Relaxed structures: W3MoTe7Se

Sheets with different numbers of (001) layers were taken from layered W3MoTe7Se, stacked as in the bulk. Indices refer to the conventional cell of the ordered crystal (Pm). Each sheet stands free in vacuum, and its atoms and in-plane lattice relaxed.

W3MoTe7Se (Pm), relaxed in PBE+D3(BJ) (GPAW):
{"group": "Pm", "cell": {"a": 6.211, "b": 3.452, "c": 13.355, "beta": 92.24}, "sites": [["Mo", "1a", 0.0453, 0, 0.9928], ["Se", "1b", 0.8157, 0.5, 0.0921], ["Te", "1a", 0.2035, 0, 0.5975], ["Te", "1a", 0.3242, 0, 0.1541], ["Te", "1a", 0.6495, 0, 0.8867], ["Te", "1a", 0.8306, 0, 0.3297], ["Te", "1b", 0.1457, 0.5, 0.846], ["Te", "1b", 0.3301, 0.5, 0.3822], ["Te", "1b", 0.7005, 0.5, 0.6454], ["W", "1a", 0.59, 0, 0.4961], ["W", "1b", 0.4209, 0.5, 0.0069], ["W", "1b", 0.944, 0.5, 0.48]]}

A sheet of W3MoTe7Se (Pm), 1 layer, relaxed in PBE+D3(BJ) (GPAW):
12
Lattice="3.4407 0 0 0 6.1966 0 0 0 23.7148" pbc="T T F"
Te 1.72 0.966 6.497
Te 0 4.098 6.995
Mo 0 0.291 8.46
W 1.72 2.612 8.639
Se 1.72 5.007 9.789
Te 0 1.945 10.611
Te 0 4.984 13.004
Te 1.72 1.855 13.695
W 1.72 5.611 15.012
W 0 3.403 15.228
Te 0 0.959 16.615
Te 1.72 4.02 17.224

A sheet of W3MoTe7Se (Pm), 2 layers, relaxed in PBE+D3(BJ) (GPAW):
24
Lattice="3.4466 0 0 0 6.2016 0 0 0 37.1243" pbc="T T F"
Te 1.723 0.943 6.516
Te 0 4.077 7.012
Mo 0 0.265 8.478
W 1.723 2.592 8.653
Se 1.723 4.987 9.801
Te 0 1.926 10.623
Te 0 5.001 12.985
Te 1.723 1.874 13.681
W 1.723 5.63 14.991
W 0 3.425 15.209
Te 0 0.976 16.567
Te 1.723 4.035 17.203
Te 1.723 0.493 19.907
Te 0 3.598 20.45
Mo 0 6 21.868
W 1.723 2.116 22.059
Se 1.723 4.523 23.2
Te 0 1.441 24.028
Te 0 4.508 26.412
Te 1.723 1.379 27.106
W 1.723 5.136 28.418
W 0 2.927 28.635
Te 0 0.48 30.019
Te 1.723 3.545 30.629
